Computed properties of Hg2Cd4Se5Te (P3m1)

This crystal was derived from Hg2Zn4Se5Te (P3m1; itself made from ZnSe by substitution) by replacing Zn by Cd.

VASP relaxed the cell in r2SCAN, with PBE PAW potentials (Se, Cd, Te, Hg), a 500 eV cutoff, Gaussian smearing of 0.1 eV. That geometry also served for the hybrid HSE06 (VASP). A copy was also relaxed with PBEsol (VASP) and the machine-learned potential SevenNet-l3i5.

Computing times, on virtual CPUs of a shared Intel Xeon server
Method | k-points | One run
r2SCAN (VASP) | 9×9×2 | not given
r2SCAN (GPAW) | 9×9×2 | 5.4 min on 8 CPUs
PBEsol (VASP) | 9×9×2 | not given
SCAN (VASP) | 9×9×2 | not given
HSE06 (VASP) | 5×5×1 | not given
SevenNet-l3i5 | n/a | under 1 s on 1 CPU
One run is the wall time to compute the 12-atom cell from scratch, at fixed geometry with those k-points, plus any analysis of its bands, orbitals and charges, which differs between methods.

Spin-orbit coupling is left out of the properties listed below, though the crystal holds Hg and Te.

The crystal is trigonal (P3m1). Its primitive cell in extended XYZ format, in Å:
12
Lattice="4.405 0 0 -2.2025 3.8149 0 0 0 21.5619" pbc="T T T"
Cd 0 2.543 21.53
Cd 2.203 1.272 3.473
Cd 0 2.543 6.98
Cd 0 2.543 14.468
Se 0 2.543 2.642
Se 2.203 1.272 6.146
Se 2.203 1.272 13.642
Se 0 2.543 17.141
Se 2.203 1.272 20.705
Te 0 2.543 9.831
Hg 2.203 1.272 10.972
Hg 2.203 1.272 18.013

Property | Method and value
Band gap (eV) | r2SCAN gives 0.00, HSE06 gives 0.21, PBEsol gives 0.00
Formation energy (eV/atom) | r2SCAN gives −0.553, PBEsol gives −0.411, SevenNet-l3i5 gives −0.462
Volume per atom (Å³) | r2SCAN gives 30.19, PBEsol gives 29.47, SevenNet-l3i5 gives 31.29
Bulk modulus (GPa) | SevenNet-l3i5 gives 41

It has no band gap in r2SCAN.

At 0 K, SevenNet-l3i5 finds no imaginary vibration in a supercell of 48 atoms.